Relaxed structures: SrGa2Al2

Films of SrGa2Al2 with (010) faces were cut to different thicknesses. Each has the bulk's composition, and bare surfaces. Indices refer to the conventional cell of the ordered crystal (Imm2). On the tetragonal axes of the simpler crystal in which Al and Ga aren't told apart, (010) is of the type {100}. The in-plane lattice was held at the bulk's, and all atoms relaxed.

The (010) surface of SrGa2Al2 (Imm2), 4.5 Å film, relaxed in PBEsol (GPAW):
10
Lattice="4.3679 0 0 0 10.9293 0 0 0 15.2285" pbc="T T F"
Al 2.184 1.313 6.445
Ga 2.184 9.652 6.439
Sr 2.184 5.407 6.455
Al 0 8.119 6.484
Ga 0 2.833 6.556
Al 2.184 2.654 8.744
Ga 2.184 8.297 8.673
Ga 0 4.187 8.79
Al 0 6.777 8.783
Sr 0 10.872 8.773

The (010) surface of SrGa2Al2 (Imm2), 6.7 Å film, relaxed in PBEsol (GPAW):
15
Lattice="4.3679 0 0 0 10.9293 0 0 0 17.4569" pbc="T T F"
Al 2.184 1.293 6.375
Al 0 8.201 6.433
Ga 2.184 9.622 6.355
Ga 0 2.719 6.547
Sr 2.184 5.433 6.506
Al 2.184 2.607 8.728
Ga 0 4.208 8.728
Al 0 6.814 8.728
Ga 2.184 8.39 8.728
Sr 0 10.88 8.728
Ga 0 2.719 10.91
Sr 2.184 5.433 10.951
Al 0 8.201 11.024
Al 2.184 1.293 11.082
Ga 2.184 9.622 11.102

The (010) surface of SrGa2Al2 (Imm2), 8.9 Å film, relaxed in PBEsol (GPAW):
20
Lattice="4.3679 0 0 0 10.9293 0 0 0 19.6854" pbc="T T F"
Al 2.184 1.3 6.407
Ga 2.184 9.635 6.402
Ga 0 2.729 6.542
Sr 2.184 5.411 6.518
Al 0 8.232 6.47
Al 2.184 2.689 8.705
Ga 0 4.202 8.727
Al 0 6.759 8.694
Ga 2.184 8.259 8.699
Sr 0 10.895 8.739
Sr 2.184 5.43 10.947
Al 2.184 1.294 10.992
Ga 0 2.794 10.987
Al 0 8.154 10.981
Ga 2.184 9.666 10.959
Ga 2.184 8.193 13.143
Al 2.184 2.767 13.215
Sr 0 10.876 13.168
Ga 0 4.171 13.283
Al 0 6.765 13.278
